Relaxed structures: Ta2W2S7Te

One point defect at a time was put into Ta2W2S7Te: S vacancy (site 2 of 7); Ta vacancy (4-fold site); W vacancy (5-fold site). The perfect cell has 24 atoms. Its lattice was held, and the atoms relaxed.

A neutral S vacancy (site 2 of 7) in Ta2W2S7Te (P1), 24-atom cell, relaxed in r2SCAN+D3(BJ):
23
Lattice="0 6.4673 0 -1.1643 3.2337 5.5934 13.0219 -1.6168 -0.0998" pbc="T T T"
Te 5.113 1.617 0.164
Te 5.117 4.851 0.167
S 11.331 -0.02 0.452
S 11.331 3.254 0.452
Ta 9.624 4.851 1.14
Ta 9.616 1.617 1.236
W 2.733 1.618 1.592
W 2.733 4.85 1.591
S 1.017 3.234 2.142
S 1.019 6.467 2.141
S 7.663 1.617 2.668
S 4.032 3.234 2.799
S 7.745 4.85 2.751
S 4.033 6.467 2.798
S 10.727 4.851 3.333
W 9.072 3.139 3.875
W 9.072 6.562 3.875
Ta 2.123 3.232 4.304
Ta 2.126 6.47 4.305
S 0.478 4.852 5.001
S 0.475 8.082 5.001
S 7.184 3.261 5.414
S 7.184 6.44 5.414

A neutral S vacancy (site 2 of 7) in Ta2W2S7Te (P1), 24-atom cell, relaxed in rVV10 (doubtful: it relaxed to a cell whose proportions differ from the given one's by over 8%):
23
Lattice="0 6.5609 0 -1.1793 3.2805 5.6687 13.1246 -1.6402 -0.1146" pbc="T T T"
Te 5.17 1.641 0.179
Te 5.172 4.922 0.181
S 11.439 -0.02 0.432
S 11.439 3.298 0.432
Ta 9.706 4.92 1.12
Ta 9.7 1.639 1.206
W 2.747 1.642 1.628
W 2.747 4.921 1.628
S 1.001 3.282 2.186
S 1.005 6.562 2.184
S 7.735 1.639 2.679
S 7.795 4.919 2.748
S 4.067 3.282 2.854
S 4.068 6.562 2.852
S 10.829 4.919 3.347
W 9.14 3.208 3.905
W 9.14 6.631 3.905
Ta 2.126 3.28 4.378
Ta 2.13 6.563 4.38
S 0.456 4.924 5.082
S 0.455 8.2 5.083
S 7.226 3.306 5.459
S 7.226 6.533 5.459

A neutral Ta vacancy (4-fold site) in Ta2W2S7Te (P1), 24-atom cell, relaxed in r2SCAN+D3(BJ):
23
Lattice="0 6.4673 0 -1.1643 3.2337 5.5934 13.0219 -1.6168 -0.0998" pbc="T T T"
Te 5.164 1.803 0.242
Te 5.172 4.639 0.257
S 11.353 0 0.485
S 11.346 3.235 0.483
Ta 9.635 1.609 1.117
Ta 9.636 4.859 1.119
W 2.663 1.737 1.529
W 2.657 4.725 1.527
S 0.939 3.241 1.993
S 1.021 6.469 2.118
S 7.742 1.62 2.706
S 7.744 4.849 2.707
S 3.946 6.463 2.701
S 3.867 3.223 2.953
S 10.739 1.623 3.321
S 10.742 4.846 3.323
W 9.049 3.234 3.943
W 9.058 6.469 3.928
Ta 2.087 6.465 4.374
S 0.669 8.217 4.946
S 0.627 4.75 4.957
S 7.142 3.233 5.444
S 7.164 6.468 5.434

A neutral Ta vacancy (4-fold site) in Ta2W2S7Te (P1), 24-atom cell, relaxed in rVV10 (doubtful: it relaxed to a cell whose proportions differ from the given one's by over 8%):
23
Lattice="0 6.5609 0 -1.1793 3.2805 5.6687 13.1246 -1.6402 -0.1146" pbc="T T T"
Te 5.214 1.795 0.23
Te 5.221 4.743 0.248
S 11.453 -0.002 0.476
S 11.452 3.28 0.475
Ta 9.713 1.635 1.119
Ta 9.714 4.923 1.12
W 2.676 1.763 1.555
W 2.67 4.799 1.554
S 0.935 3.288 2.042
S 1.006 6.565 2.156
S 7.79 1.639 2.725
S 7.792 4.92 2.726
S 3.973 6.561 2.751
S 3.931 3.276 2.971
S 10.838 1.644 3.349
S 10.841 4.915 3.352
W 9.12 3.279 3.973
W 9.131 6.56 3.966
Ta 2.084 6.56 4.441
S 0.612 4.814 5.031
S 0.644 8.336 5.022
S 7.189 3.278 5.502
S 7.207 6.56 5.491

A neutral W vacancy (5-fold site) in Ta2W2S7Te (P1), 24-atom cell, relaxed in r2SCAN+D3(BJ):
23
Lattice="0 6.4673 0 -1.1643 3.2337 5.5934 13.0219 -1.6168 -0.0998" pbc="T T T"
Te 4.898 4.725 0.266
S 11.344 0.028 0.433
S 11.355 3.261 0.432
Ta 9.637 1.658 1.064
Ta 9.642 4.868 1.07
W 2.613 4.845 1.793
S 1.266 2.978 2.213
S 0.824 6.285 2.194
S 7.734 1.647 2.642
S 7.74 4.887 2.653
S 3.916 6.622 2.698
S 4.22 3.517 3.187
S 10.739 1.642 3.271
S 10.733 4.888 3.281
W 9.05 3.263 3.876
W 9.044 6.5 3.89
Ta 2.035 6.357 4.223
Ta 2.077 3.263 4.372
S 0.449 8.036 5.115
S 0.543 4.789 5.152
Te 4.215 4.81 5.303
S 7.163 3.255 5.395
S 7.148 6.505 5.388

A neutral W vacancy (5-fold site) in Ta2W2S7Te (P1), 24-atom cell, relaxed in rVV10 (doubtful: it relaxed to a cell whose proportions differ from the given one's by over 8%):
23
Lattice="0 6.5609 0 -1.1793 3.2805 5.6687 13.1246 -1.6402 -0.1146" pbc="T T T"
Te 4.954 4.791 0.276
S 11.454 0.03 0.419
S 11.456 3.31 0.415
Ta 9.718 1.678 1.06
Ta 9.723 4.946 1.067
W 2.627 4.915 1.823
S 1.232 3.039 2.248
S 0.814 6.387 2.237
S 7.783 1.675 2.653
S 7.79 4.957 2.665
S 3.948 6.708 2.749
S 4.247 3.548 3.22
S 10.84 1.67 3.294
S 10.833 4.959 3.305
W 9.124 3.312 3.907
W 9.117 6.597 3.913
Ta 2.032 6.446 4.289
Ta 2.078 3.305 4.428
S 0.431 8.152 5.191
S 0.541 4.856 5.253
S 7.209 3.302 5.446
Te 4.256 4.872 5.394
S 7.199 6.602 5.441
